Relaxed structures: Ti2Pt9Zn

In Ti2Pt9Zn, one Pt atom in 18 (site 4 of 4) was replaced by Co, Ag or Ir. All runs used one cell of 24 atoms, in which the atoms and the lattice relaxed.

Ti2Pt9Zn (P4/mmm), relaxed in PBEsol:
{"group": "P4/mmm", "cell": {"a": 3.891, "c": 11.645}, "sites": [["Pt", "1c", 0.5, 0.5, 0], ["Pt", "2e", 0, 0.5, 0.5], ["Pt", "2h", 0.5, 0.5, 0.3341], ["Pt", "4i", 0, 0.5, 0.1691], ["Ti", "2g", 0, 0, 0.3276], ["Zn", "1a", 0, 0, 0]]}

Co substituting for Pt (site 4 of 4) in Ti2Pt9Zn (P4/mmm), 1 in 18, spin-polarized, relaxed in PBEsol:
24
Lattice="-3.8745 3.883 0 -3.8745 -3.883 0 3.8745 0 11.5867" pbc="T T T"
Pt -5.749 -1.941 0.039
Pt -2 -1.941 0.039
Zn -3.874 -0.011 0.034
Zn 0 0.011 0.034
Pt -5.812 0 1.949
Pt -1.937 0 1.949
Pt -3.874 1.941 1.948
Co -3.874 -1.941 1.987
Pt -1.983 -1.941 3.833
Ti -3.874 -0.032 3.76
Ti 0 0.032 3.76
Pt -1.891 1.941 3.833
Pt -3.874 -1.941 5.787
Pt -5.812 0 5.775
Pt -1.937 0 5.775
Pt -3.874 1.941 5.77
Pt -1.938 -1.941 7.715
Pt -1.936 1.941 7.715
Ti -3.874 0 7.789
Ti 0 0 7.789
Pt 0 -1.941 9.629
Pt -1.937 0 9.653
Pt 1.937 0 9.653
Pt 0 1.941 9.652

Co substituting for Pt (site 4 of 4) in Ti2Pt9Zn (P4/mmm), 1 in 18, spin-polarized, relaxed in r2SCAN (doubtful):
24
Lattice="-3.8881 3.9236 0 -3.8881 -3.9236 0 3.8881 0 11.6586" pbc="T T T"
Pt -5.763 -1.962 0.049
Pt -2.013 -1.962 0.049
Zn -3.888 0.018 0.008
Zn -3.888 3.905 0.008
Co -3.888 -1.962 1.937
Pt -5.832 0 1.962
Pt -1.944 0 1.962
Pt -3.888 1.962 1.976
Ti -3.888 0.028 3.826
Ti 0 -0.028 3.826
Pt -2.034 -1.962 3.851
Pt -1.854 1.962 3.851
Pt -5.832 0 5.804
Pt -1.944 0 5.804
Pt -3.888 1.962 5.784
Pt 0 1.962 5.84
Pt -1.933 -1.962 7.761
Pt -1.955 1.962 7.761
Ti -3.888 -0.008 7.854
Ti 0 0.008 7.854
Pt 0 -1.962 9.691
Pt -1.944 0 9.713
Pt 1.944 0 9.713
Pt 0 1.962 9.7

Ag substituting for Pt (site 4 of 4) in Ti2Pt9Zn (P4/mmm), 1 in 18, relaxed in PBEsol:
24
Lattice="-3.8879 3.9029 0 -3.8879 -3.9029 0 3.8879 0 11.674" pbc="T T T"
Ag -3.888 -1.951 1.896
Pt -5.832 0 1.983
Pt -1.944 0 1.983
Pt -3.888 1.951 1.994
Pt -1.963 -1.951 3.906
Ti 0 -0.055 3.868
Ti -3.888 0.055 3.868
Pt -1.925 1.951 3.906
Pt 0 -1.951 5.841
Pt -5.832 0 5.833
Pt -1.944 0 5.833
Pt 0 1.951 5.837
Pt -1.934 -1.951 7.773
Pt -1.954 1.951 7.773
Ti -3.888 -0.003 7.858
Ti 0 0.003 7.858
Pt 0 -1.951 9.719
Pt -1.944 0 9.698
Pt 1.944 0 9.698
Pt 0 1.951 9.658
Zn 0 0.009 11.655
Pt -1.898 1.951 11.671
Pt 1.898 1.951 11.671
Zn 0 3.894 11.655

Ag substituting for Pt (site 4 of 4) in Ti2Pt9Zn (P4/mmm), 1 in 18, relaxed in r2SCAN:
24
Lattice="-3.9095 3.9251 0 -3.9095 -3.9251 0 3.9095 0 11.7415" pbc="T T T"
Ag -3.909 -1.963 1.897
Pt -5.864 0 1.996
Pt -1.955 0 1.996
Pt -3.909 1.963 2.008
Pt -1.979 -1.963 3.93
Ti 0 -0.063 3.891
Ti -3.909 0.063 3.891
Pt -1.93 1.963 3.93
Pt 0 -1.963 5.876
Pt -5.864 0 5.866
Pt -1.955 0 5.866
Pt 0 1.963 5.873
Pt -1.942 -1.963 7.817
Pt -1.968 1.963 7.817
Ti -3.909 -0.003 7.909
Ti 0 0.003 7.909
Pt 0 1.963 9.706
Pt 0 -1.963 9.78
Pt -1.955 0 9.754
Pt 1.955 0 9.754
Zn 0 0.015 11.718
Pt -1.904 1.963 11.739
Pt 1.904 1.963 11.739
Zn 0 3.91 11.718

Ir substituting for Pt (site 4 of 4) in Ti2Pt9Zn (P4/mmm), 1 in 18, relaxed in PBEsol:
24
Lattice="-3.8978 3.8803 0 -3.8978 -3.8803 0 3.8978 0 11.6251" pbc="T T T"
Pt -5.812 -1.94 0.009
Pt -1.983 -1.94 0.009
Zn -3.898 0.008 0.009
Zn -3.898 3.872 0.009
Ir -3.898 -1.94 1.988
Pt -5.847 0 1.961
Pt -1.949 0 1.961
Pt -3.898 1.94 1.957
Ti -3.898 -0.035 3.781
Ti 0 0.035 3.781
Pt -1.955 -1.94 3.878
Pt -1.943 1.94 3.878
Pt -1.949 0 5.812
Pt 1.949 0 5.812
Pt -3.898 1.94 5.807
Pt 0 1.94 5.815
Pt -1.951 -1.94 7.743
Pt -1.946 1.94 7.743
Ti -3.898 0.004 7.811
Ti 0 -0.004 7.811
Pt 0 -1.94 9.656
Pt -1.949 0 9.67
Pt 1.949 0 9.67
Pt 0 1.94 9.677

Ir substituting for Pt (site 4 of 4) in Ti2Pt9Zn (P4/mmm), 1 in 18, relaxed in r2SCAN:
24
Lattice="-3.9199 3.9016 0 -3.9199 -3.9016 0 3.9199 0 11.6851" pbc="T T T"
Pt -5.84 -1.951 0.01
Pt -1.999 -1.951 0.01
Zn -3.92 0.01 0.008
Zn -3.92 3.892 0.008
Ir -3.92 -1.951 2.002
Pt -5.88 0 1.97
Pt -1.96 0 1.97
Pt -3.92 1.951 1.967
Ti -3.92 -0.039 3.793
Ti 0 0.039 3.793
Pt -1.966 -1.951 3.899
Pt -1.954 1.951 3.899
Pt -1.96 0 5.843
Pt 1.96 0 5.843
Pt -3.92 1.951 5.834
Pt 0 1.951 5.846
Pt -1.963 -1.951 7.783
Pt -1.957 1.951 7.783
Ti -3.92 0.004 7.856
Ti 0 -0.004 7.856
Pt 0 -1.951 9.705
Pt -1.96 0 9.721
Pt 1.96 0 9.721
Pt 0 1.951 9.728
